Relaxed structures: Ti6AgAu

The Au and Ag atoms of Ti6AgAu were arranged in different patterns on the sites that they share. All patterns used one cell of 16 atoms with 4 of these sites, and the atoms and the lattice relaxed.

Ti6AgAu (I4/mmm), spin-polarized, relaxed in PBE:
{"group": "I4/mmm", "cell": {"a": 5.78, "c": 8.161}, "sites": [["Ag", "2b", 0, 0, 0.5], ["Au", "2a", 0, 0, 0], ["Ti", "4c", 0, 0.5, 0], ["Ti", "8f", 0.25, 0.25, 0.25]]}

Ti6AgAu (P4/mmm), P4/mmm order with 67% unlike pairs, relaxed in PBE:
{"group": "P4/mmm", "cell": {"a": 5.774, "c": 4.088}, "sites": [["Ag", "1c", 0.5, 0.5, 0], ["Au", "1a", 0, 0, 0], ["Ti", "2f", 0, 0.5, 0], ["Ti", "4k", 0.2496, 0.2496, 0.5]]}

Ti6AgAu (P4/mmm), P4/mmm order with 33% unlike pairs, relaxed in PBE:
{"group": "P4/mmm", "cell": {"a": 4.089, "c": 8.153}, "sites": [["Ag", "1b", 0, 0, 0.5], ["Au", "1a", 0, 0, 0], ["Ti", "1c", 0.5, 0.5, 0], ["Ti", "1d", 0.5, 0.5, 0.5], ["Ti", "4i", 0, 0.5, 0.2489]]}
